Crystal record: V2S5 (C2/c)

This crystal was built from Ta2O5 (C2/c) by replacing O by S, then replacing Ta by V.

r2SCAN: meta-GGA DFT (our DFT code), gave the structure
HSE06: hybrid DFT (VASP), at the r2SCAN geometry
PBEsol: plane-wave DFT (our DFT code), relaxed for itself
PET-OMat-S: machine-learned potential, relaxed for itself

Computing times, on virtual CPUs of a shared Intel Xeon server
Method | k-points | One run
r2SCAN (our DFT code) | 6×6×5 | 2.1 min on 4 CPUs
PBEsol (our DFT code) | 6×6×5 | 3.9 min on 1 CPU
r2SCAN+D3(BJ) (our DFT code) | 6×6×5 | 2 min on 2 CPUs
HSE06 (VASP) | 3×3×3 | not given
PET-OMat-S | n/a | under 1 s on 1 CPU
PBEsol+DMFT (w2dynamics) | 6×6×6 | not given
One run is the wall time to compute the 14-atom cell from scratch, at fixed geometry with those k-points, plus any analysis of its bands, orbitals and charges, which differs between methods. DMFT's k-points and times are for primitive cells, which can have fewer atoms, and one run covers its bands and all the iterations of its loop.

The formation energy's elemental references include the S8 molecule. The density of states is a broadened average over interpolated bands, and can be 20% or more from the value at the Fermi level itself. The spins were started parallel, and another order may lie lower.

Property | r2SCAN | HSE06 | PBEsol | PET-OMat-S
Band gap (eV) | 0.32 | 1.00 | 0.00 | n/a
Formation energy (eV/atom) | −0.837 | n/a | −0.645 | −0.560
Spin moment per atom (μB) | 0.57 | 0.57 | 0.53 | n/a
Volume per atom (Å³) | 18.38 | n/a | 17.34 | 18.14
Bulk modulus (GPa) | n/a | n/a | n/a | 63
Density of states within 0.4 eV of E_F (states/eV per atom) | n/a | n/a | 0.46 | n/a
Highest phonon at Γ (cm⁻¹) | 462 | n/a | 403 | 329

In r2SCAN the valence edge is mainly S p and V d; the conduction edge is mainly V d and S p. Dynamical mean-field theory (PBEsol+DMFT in w2dynamics; U = 4.9 eV and J = 0.64 eV on V d; a static U of 3 eV on S p) describes the paramagnet at 600 K. Such results depend on U and J, and some true Mott insulators stay metals. The paramagnet is a bad metal, in which d electrons of V scatter too strongly to form quasiparticles, so it has no mass enhancement. It has unscreened d moments of up to 2.0 μB.

At 0 K, r2SCAN finds no imaginary vibration at the zone centre.

data_V2S5
_symmetry_space_group_name_H-M 'C2/c'
_symmetry_Int_Tables_number 15
_cell_length_a 15.175
_cell_length_b 5.873
_cell_length_c 5.916
_cell_angle_alpha 90
_cell_angle_beta 102.57
_cell_angle_gamma 90
loop_
_atom_site_label
_atom_site_fract_x
_atom_site_fract_y
_atom_site_fract_z
S1 0 0.1817 0.25
S2 0.3818 0.1445 0.152
S3 0.3077 0.3584 0.3255
V1 0.1434 0.2488 0.2579